Relaxed structures: LuH2

Hydrostatic pressure was applied to LuH2. The atoms and the lattice relaxed at each pressure.

LuH2 (Fm-3m), at 2 GPa, relaxed in PBEsol (our DFT code):
{"group": "Fm-3m", "cell": {"a": 4.926}, "sites": [["H", "8c", 0.25, 0.25, 0.25], ["Lu", "4a", 0, 0, 0]]}

LuH2 (Fm-3m), at 2 GPa, relaxed in LDA (VASP):
{"group": "Fm-3m", "cell": {"a": 4.89}, "sites": [["H", "8c", 0.25, 0.25, 0.25], ["Lu", "4a", 0, 0, 0]]}

LuH2 (Fm-3m), at 2 GPa, relaxed in r2SCAN (our DFT code):
{"group": "Fm-3m", "cell": {"a": 4.96}, "sites": [["H", "8c", 0.25, 0.25, 0.25], ["Lu", "4a", 0, 0, 0]]}

LuH2 (Fm-3m), at 2 GPa, relaxed in PBE (CP2K):
{"group": "Fm-3m", "cell": {"a": 4.979}, "sites": [["H", "8c", 0.25, 0.25, 0.25], ["Lu", "4a", 0, 0, 0]]}

LuH2 (Fm-3m), at 4 GPa, relaxed in PBEsol (our DFT code):
{"group": "Fm-3m", "cell": {"a": 4.896}, "sites": [["H", "8c", 0.25, 0.25, 0.25], ["Lu", "4a", 0, 0, 0]]}

LuH2 (Fm-3m), at 4 GPa, relaxed in LDA (VASP):
{"group": "Fm-3m", "cell": {"a": 4.862}, "sites": [["H", "8c", 0.25, 0.25, 0.25], ["Lu", "4a", 0, 0, 0]]}

LuH2 (Fm-3m), at 4 GPa, relaxed in r2SCAN (our DFT code):
{"group": "Fm-3m", "cell": {"a": 4.93}, "sites": [["H", "8c", 0.25, 0.25, 0.25], ["Lu", "4a", 0, 0, 0]]}

LuH2 (Fm-3m), at 4 GPa, relaxed in PBE (CP2K):
{"group": "Fm-3m", "cell": {"a": 4.947}, "sites": [["H", "8c", 0.25, 0.25, 0.25], ["Lu", "4a", 0, 0, 0]]}

LuH2 (Fm-3m), at 8 GPa, relaxed in PBEsol (our DFT code):
{"group": "Fm-3m", "cell": {"a": 4.842}, "sites": [["H", "8c", 0.25, 0.25, 0.25], ["Lu", "4a", 0, 0, 0]]}

LuH2 (Fm-3m), at 8 GPa, relaxed in LDA (VASP):
{"group": "Fm-3m", "cell": {"a": 4.811}, "sites": [["H", "8c", 0.25, 0.25, 0.25], ["Lu", "4a", 0, 0, 0]]}

LuH2 (Fm-3m), at 8 GPa, relaxed in r2SCAN (our DFT code):
{"group": "Fm-3m", "cell": {"a": 4.875}, "sites": [["H", "8c", 0.25, 0.25, 0.25], ["Lu", "4a", 0, 0, 0]]}

LuH2 (Fm-3m), at 8 GPa, relaxed in PBE (CP2K):
{"group": "Fm-3m", "cell": {"a": 4.891}, "sites": [["H", "8c", 0.25, 0.25, 0.25], ["Lu", "4a", 0, 0, 0]]}
